Relaxed structures: Au8AgZn6

Films of Au8AgZn6 were cut with (0001) or (10-11) faces. Each has the bulk's composition, and bare surfaces. Indices refer to the conventional cell of the ordered crystal (R-3). The in-plane lattice was held at the bulk's, and all atoms relaxed.

Au8AgZn6 (R-3), relaxed in PBEsol:
{"group": "R-3", "cell": {"a": 7.439, "c": 15.777}, "sites": [["Ag", "3a", 0, 0, 0], ["Au", "6c", 0, 0, 0.3854], ["Au", "18f", 0.0103, 0.3008, 0.1194], ["Zn", "18f", 0.0044, 0.2946, 0.2846]]}

The (0001) surface of Au8AgZn6 (R-3), 10.6 Å film, relaxed in r2SCAN:
30
Lattice="7.5283 0 0 -3.7642 6.5197 0 0 0 22.1101" pbc="T T F"
Au 4.534 0.649 6.813
Au 2.059 2.268 6.813
Au 4.699 3.602 6.813
Zn -0.669 1.793 7.032
Zn 2.547 5.044 7.032
Zn -1.877 6.203 7.032
Au 0 4.346 7.215
Au 0 0 8.983
Zn 0.965 2.636 9.122
Zn -1.964 4.366 9.122
Zn 0.998 6.038 9.122
Ag 3.764 2.173 9.176
Au -1.252 2.17 10.372
Au 2.511 4.35 10.372
Au -1.258 6.519 10.372
Au 5.023 0.001 11.738
Au 1.254 2.17 11.738
Au 5.016 4.349 11.738
Ag 0 4.346 12.934
Zn 2.766 0.482 12.988
Zn 5.728 2.154 12.988
Zn 2.799 3.883 12.988
Au 0 0 13.128
Au 3.764 2.173 14.895
Zn 5.641 0.316 15.078
Zn 1.218 1.476 15.078
Zn 4.434 4.727 15.078
Au -0.935 2.918 15.297
Au 1.705 4.251 15.297
Au -0.77 5.87 15.297

The (0001) surface of Au8AgZn6 (R-3), 10.6 Å film, relaxed in PBEsol:
30
Lattice="7.4399 0 0 -3.7199 6.4431 0 0 0 22.1101" pbc="T T F"
Au 4.446 0.635 6.816
Au 2.047 2.275 6.816
Au 4.667 3.533 6.816
Zn -0.65 1.744 7.053
Zn 2.535 5.008 7.053
Zn -1.885 6.134 7.053
Au 0 4.295 7.222
Au 0 0 9.021
Ag 3.72 2.148 9.146
Zn 0.958 2.597 9.132
Zn -1.95 4.315 9.132
Zn 0.991 5.974 9.132
Au 2.472 0.034 10.378
Au 6.175 2.124 10.378
Au 2.513 4.285 10.378
Au 1.207 2.158 11.733
Au -2.455 4.319 11.733
Au 1.248 6.409 11.733
Zn 2.729 0.469 12.978
Zn 5.67 2.129 12.978
Zn 2.762 3.846 12.978
Ag 0 4.295 12.964
Au 0 0 13.089
Au 3.72 2.148 14.888
Zn 5.605 0.309 15.057
Zn 1.185 1.435 15.057
Zn 4.37 4.699 15.057
Au -0.947 2.91 15.294
Au 1.673 4.168 15.294
Au -0.726 5.808 15.294

The (10-11) surface of Au8AgZn6 (R-3), 11.9 Å film, relaxed in r2SCAN:
30
Lattice="6.8374 0.0549 0 -2.7437 6.2631 0 0 0 24.011" pbc="T T F"
Zn 2.928 0.607 7.228
Au 1.241 2.472 7.254
Zn 3.694 3.397 7.302
Au -0.769 4.412 7.302
Zn 0.269 0.043 7.383
Au 1.949 5.237 7.904
Au 5.401 1.769 8.338
Zn 0.401 3.516 9.515
Ag 2.847 1.969 9.67
Au 4.107 4.805 9.652
Zn 4.79 0.136 10.414
Au 0.341 1.192 10.82
Zn 5.103 2.852 11.024
Au -0.379 5.531 10.954
Au 2.05 3.974 11.535
Au 3.287 1.538 12.476
Zn 0.234 2.66 12.987
Au 2.973 6.244 13.057
Au -1.841 4.266 13.191
Zn 0.547 5.377 13.597
Ag 2.49 3.544 14.341
Au 1.23 0.707 14.359
Zn 4.936 1.996 14.496
Au -0.064 3.744 15.673
Au 3.388 0.275 16.107
Zn -1.77 5.415 16.628
Au 6.107 1.101 16.709
Zn 1.644 2.115 16.709
Au 4.096 3.04 16.757
Zn 2.409 4.905 16.783

The (10-11) surface of Au8AgZn6 (R-3), 11.9 Å film, relaxed in PBEsol:
30
Lattice="6.7897 0.0331 0 -2.744 6.2106 0 0 0 24.011" pbc="T T F"
Zn 2.946 0.582 7.287
Au 1.242 2.433 7.282
Zn 3.681 3.324 7.332
Au -0.742 4.351 7.399
Zn 0.301 0.027 7.462
Au 1.944 5.151 7.982
Au 5.402 1.731 8.404
Zn 0.457 3.401 9.573
Ag 2.848 1.922 9.676
Au 4.123 4.703 9.666
Zn 4.8 0.113 10.425
Au 0.418 1.115 10.889
Au -0.333 5.411 10.965
Zn 5.089 2.739 11.056
Au 2.109 3.941 11.544
Au 3.174 1.501 12.467
Au 5.616 0.031 13.046
Zn 0.194 2.703 12.955
Au 4.865 4.327 13.122
Zn 0.483 5.329 13.586
Au 1.16 0.739 14.346
Ag 2.435 3.52 14.335
Zn 4.826 2.041 14.438
Au -0.119 3.711 15.607
Au 3.339 0.291 16.029
Zn -1.807 5.382 16.55
Au 6.025 1.091 16.612
Zn 1.602 2.118 16.679
Au 4.041 3.009 16.729
Zn 2.337 4.86 16.724
